Relaxed structures: SrAlGe

The outermost plane of Al on both faces of a (11-20) film of SrAlGe was replaced by Cu, Zn or Ga. The film has 15 atoms in its cell. They relaxed, at the in-plane lattice that an earlier step gave it.

A (11-20) film of SrAlGe, about 11 Å thick (on the ordered crystal's own axes), relaxed in PBEsol:
15
Lattice="4.656 0 0 0 7.4252 0 0 0 21.5738" pbc="T T F"
Sr 0 3.556 6.295
Al 2.328 6.237 6.348
Ge 2.328 1.305 6.442
Al 2.328 2.465 8.599
Ge 2.328 4.982 8.586
Sr 0 7.417 8.561
Ge 2.328 1.268 10.787
Sr 0 3.727 10.787
Al 2.328 6.195 10.787
Al 2.328 2.465 12.975
Ge 2.328 4.982 12.988
Sr 0 7.417 13.012
Ge 2.328 1.305 15.132
Al 2.328 6.237 15.226
Sr 0 3.556 15.279

A (11-20) film of SrAlGe, about 11 Å thick (on the ordered crystal's own axes), relaxed in r2SCAN:
15
Lattice="4.656 0 0 0 7.4252 0 0 0 21.5738" pbc="T T F"
Sr 0 3.544 6.188
Al 2.328 6.234 6.308
Ge 2.328 1.298 6.441
Sr 0 7.413 8.535
Al 2.328 2.476 8.58
Ge 2.328 4.988 8.574
Ge 2.328 1.279 10.787
Sr 0 3.732 10.787
Al 2.328 6.2 10.787
Al 2.328 2.476 12.994
Ge 2.328 4.988 12.999
Sr 0 7.413 13.039
Ge 2.328 1.298 15.133
Al 2.328 6.234 15.266
Sr 0 3.544 15.386

A (11-20) film of SrAlGe, about 11 Å thick (on the ordered crystal's own axes), with Cu for the outermost Al, relaxed in PBEsol:
15
Lattice="4.656 0 0 0 7.4252 0 0 0 21.9853" pbc="T T F"
Ge 2.328 1.341 6.563
Sr 0 3.603 6.712
Cu 2.328 6.513 7.139
Al 2.328 2.358 8.795
Ge 2.328 4.865 8.81
Sr 0 7.39 8.811
Ge 2.328 1.194 10.993
Sr 0 3.649 10.993
Al 2.328 6.129 10.993
Al 2.328 2.358 13.19
Ge 2.328 4.865 13.176
Sr 0 7.39 13.174
Cu 2.328 6.513 14.846
Sr 0 3.603 15.274
Ge 2.328 1.341 15.422

A (11-20) film of SrAlGe, about 11 Å thick (on the ordered crystal's own axes), with Cu for the outermost Al, relaxed in r2SCAN:
15
Lattice="4.656 0 0 0 7.4252 0 0 0 21.9853" pbc="T T F"
Ge 2.328 1.342 6.568
Sr 0 3.597 6.644
Cu 2.328 6.5 7.105
Al 2.328 2.369 8.783
Ge 2.328 4.869 8.802
Sr 0 7.386 8.785
Ge 2.328 1.201 10.993
Sr 0 3.654 10.993
Al 2.328 6.134 10.993
Al 2.328 2.369 13.202
Ge 2.328 4.869 13.183
Sr 0 7.386 13.2
Cu 2.328 6.5 14.88
Sr 0 3.597 15.342
Ge 2.328 1.342 15.417

A (11-20) film of SrAlGe, about 11 Å thick (on the ordered crystal's own axes), with Zn for the outermost Al, relaxed in PBEsol:
15
Lattice="4.656 0 0 0 7.4252 0 0 0 21.9853" pbc="T T F"
Ge 2.328 1.369 6.557
Sr 0 3.55 6.678
Zn 2.328 6.443 6.919
Al 2.328 2.375 8.804
Ge 2.328 4.881 8.803
Sr 0 7.405 8.855
Ge 2.328 1.23 10.993
Sr 0 3.686 10.993
Al 2.328 6.153 10.993
Sr 0 7.405 13.13
Al 2.328 2.375 13.182
Ge 2.328 4.881 13.182
Zn 2.328 6.443 15.066
Sr 0 3.55 15.307
Ge 2.328 1.369 15.428

A (11-20) film of SrAlGe, about 11 Å thick (on the ordered crystal's own axes), with Zn for the outermost Al, relaxed in r2SCAN:
15
Lattice="4.656 0 0 0 7.4252 0 0 0 21.9853" pbc="T T F"
Ge 2.328 1.354 6.568
Sr 0 3.545 6.584
Zn 2.328 6.413 6.855
Al 2.328 2.394 8.794
Ge 2.328 4.898 8.791
Sr 0 7.4 8.811
Ge 2.328 1.243 10.993
Sr 0 3.699 10.993
Al 2.328 6.167 10.993
Al 2.328 2.394 13.192
Ge 2.328 4.898 13.194
Sr 0 7.4 13.174
Zn 2.328 6.413 15.13
Ge 2.328 1.354 15.417
Sr 0 3.545 15.402

A (11-20) film of SrAlGe, about 11 Å thick (on the ordered crystal's own axes), with Ga for the outermost Al, relaxed in PBEsol:
15
Lattice="4.656 0 0 0 7.4252 0 0 0 21.9853" pbc="T T F"
Sr 0 3.614 6.529
Ga 2.328 6.227 6.512
Ge 2.328 1.302 6.638
Sr 0 7.404 8.735
Al 2.328 2.46 8.805
Ge 2.328 4.977 8.798
Ge 2.328 1.249 10.993
Sr 0 3.711 10.993
Al 2.328 6.187 10.993
Al 2.328 2.46 13.18
Ge 2.328 4.977 13.188
Sr 0 7.404 13.25
Ge 2.328 1.302 15.348
Sr 0 3.614 15.456
Ga 2.328 6.227 15.474

A (11-20) film of SrAlGe, about 11 Å thick (on the ordered crystal's own axes), with Ga for the outermost Al, relaxed in r2SCAN:
15
Lattice="4.656 0 0 0 7.4252 0 0 0 21.9853" pbc="T T F"
Sr 0 3.61 6.424
Ga 2.328 6.224 6.453
Ge 2.328 1.301 6.631
Sr 0 7.395 8.698
Al 2.328 2.469 8.786
Ge 2.328 4.981 8.789
Ge 2.328 1.256 10.993
Sr 0 3.712 10.993
Al 2.328 6.188 10.993
Al 2.328 2.469 13.2
Ge 2.328 4.981 13.196
Sr 0 7.395 13.287
Ge 2.328 1.301 15.355
Ga 2.328 6.224 15.532
Sr 0 3.61 15.561
